Relaxed structures: SrAgO2

In SrAgO2, every Sr atom was replaced by Ca, Ba or Pb. Each began in the structure of SrAgO2, and the atoms and the lattice relaxed within its symmetry.

SrAgO2 (P4/mmm), relaxed in LDA (VASP):
{"group": "P4/mmm", "cell": {"a": 4.124, "c": 3.296}, "sites": [["Ag", "1a", 0, 0, 0], ["O", "2f", 0, 0.5, 0], ["Sr", "1d", 0.5, 0.5, 0.5]]}

SrAgO2 (P4/mmm), relaxed in OFR2 (VASP):
{"group": "P4/mmm", "cell": {"a": 4.178, "c": 3.349}, "sites": [["Ag", "1a", 0, 0, 0], ["O", "2f", 0, 0.5, 0], ["Sr", "1d", 0.5, 0.5, 0.5]]}

CaAgO2 (P4/mmm), unstable to distortion according to a learned potential, relaxed in PBEsol (our DFT code):
{"group": "P4/mmm", "cell": {"a": 4.105, "c": 3.131}, "sites": [["Ag", "1a", 0, 0, 0], ["Ca", "1d", 0.5, 0.5, 0.5], ["O", "2f", 0, 0.5, 0]]}

CaAgO2 (P4/mmm), unstable to distortion according to a learned potential, relaxed in LDA (VASP):
{"group": "P4/mmm", "cell": {"a": 4.059, "c": 3.069}, "sites": [["Ag", "1a", 0, 0, 0], ["Ca", "1d", 0.5, 0.5, 0.5], ["O", "2f", 0, 0.5, 0]]}

CaAgO2 (P4/mmm), unstable to distortion according to a learned potential, relaxed in r2SCAN (our DFT code):
{"group": "P4/mmm", "cell": {"a": 4.13, "c": 3.144}, "sites": [["Ag", "1a", 0, 0, 0], ["Ca", "1d", 0.5, 0.5, 0.5], ["O", "2f", 0, 0.5, 0]]}

CaAgO2 (P4/mmm), unstable to distortion according to a learned potential, relaxed in OFR2 (VASP):
{"group": "P4/mmm", "cell": {"a": 4.112, "c": 3.128}, "sites": [["Ag", "1a", 0, 0, 0], ["Ca", "1d", 0.5, 0.5, 0.5], ["O", "2f", 0, 0.5, 0]]}

CaAgO2 (P4/mmm), unstable to distortion according to a learned potential, relaxed in HSE06 (our DFT code):
{"group": "P4/mmm", "cell": {"a": 4.127, "c": 3.168}, "sites": [["Ag", "1a", 0, 0, 0], ["Ca", "1d", 0.5, 0.5, 0.5], ["O", "2f", 0, 0.5, 0]]}

BaAgO2 (P4/mmm), relaxed in PBEsol (our DFT code):
{"group": "P4/mmm", "cell": {"a": 4.233, "c": 3.632}, "sites": [["Ag", "1a", 0, 0, 0], ["Ba", "1d", 0.5, 0.5, 0.5], ["O", "2f", 0, 0.5, 0]]}

BaAgO2 (P4/mmm), relaxed in LDA (VASP):
{"group": "P4/mmm", "cell": {"a": 4.186, "c": 3.588}, "sites": [["Ag", "1a", 0, 0, 0], ["Ba", "1d", 0.5, 0.5, 0.5], ["O", "2f", 0, 0.5, 0]]}

PbAgO2 (P4/mmm), unstable to distortion according to a learned potential, relaxed in LDA (VASP):
{"group": "P4/mmm", "cell": {"a": 4.153, "c": 3.309}, "sites": [["Ag", "1a", 0, 0, 0], ["O", "2f", 0, 0.5, 0], ["Pb", "1d", 0.5, 0.5, 0.5]]}

PbAgO2 (P4/mmm), unstable to distortion according to a learned potential, relaxed in r2SCAN (our DFT code):
{"group": "P4/mmm", "cell": {"a": 4.226, "c": 3.405}, "sites": [["Ag", "1a", 0, 0, 0], ["O", "2f", 0, 0.5, 0], ["Pb", "1d", 0.5, 0.5, 0.5]]}

PbAgO2 (P4/mmm), unstable to distortion according to a learned potential, relaxed in OFR2 (VASP):
{"group": "P4/mmm", "cell": {"a": 4.207, "c": 3.378}, "sites": [["Ag", "1a", 0, 0, 0], ["O", "2f", 0, 0.5, 0], ["Pb", "1d", 0.5, 0.5, 0.5]]}

PbAgO2 (P4/mmm), unstable to distortion according to a learned potential, relaxed in HSE06 (our DFT code):
{"group": "P4/mmm", "cell": {"a": 4.214, "c": 3.441}, "sites": [["Ag", "1a", 0, 0, 0], ["O", "2f", 0, 0.5, 0], ["Pb", "1d", 0.5, 0.5, 0.5]]}

CaAgO2 (P4/mmm), held on the lattice of SrAgO2, relaxed in PBEsol (our DFT code):
{"group": "P4/mmm", "cell": {"a": 4.167, "c": 3.342}, "sites": [["Ag", "1a", 0, 0, 0], ["Ca", "1d", 0.5, 0.5, 0.5], ["O", "2f", 0, 0.5, 0]]}

CaAgO2 (P4/mmm), held on the lattice of SrAgO2, relaxed in LDA (VASP):
{"group": "P4/mmm", "cell": {"a": 4.124, "c": 3.296}, "sites": [["Ag", "1a", 0, 0, 0], ["Ca", "1d", 0.5, 0.5, 0.5], ["O", "2f", 0, 0.5, 0]]}

CaAgO2 (P4/mmm), held on the lattice of SrAgO2, relaxed in r2SCAN (our DFT code):
{"group": "P4/mmm", "cell": {"a": 4.198, "c": 3.361}, "sites": [["Ag", "1a", 0, 0, 0], ["Ca", "1d", 0.5, 0.5, 0.5], ["O", "2f", 0, 0.5, 0]]}

CaAgO2 (P4/mmm), held on the lattice of SrAgO2, relaxed in OFR2 (VASP):
{"group": "P4/mmm", "cell": {"a": 4.178, "c": 3.349}, "sites": [["Ag", "1a", 0, 0, 0], ["Ca", "1d", 0.5, 0.5, 0.5], ["O", "2f", 0, 0.5, 0]]}

CaAgO2 (P4/mmm), held on the lattice of SrAgO2, relaxed in HSE06 (our DFT code):
{"group": "P4/mmm", "cell": {"a": 4.194, "c": 3.377}, "sites": [["Ag", "1a", 0, 0, 0], ["Ca", "1d", 0.5, 0.5, 0.5], ["O", "2f", 0, 0.5, 0]]}
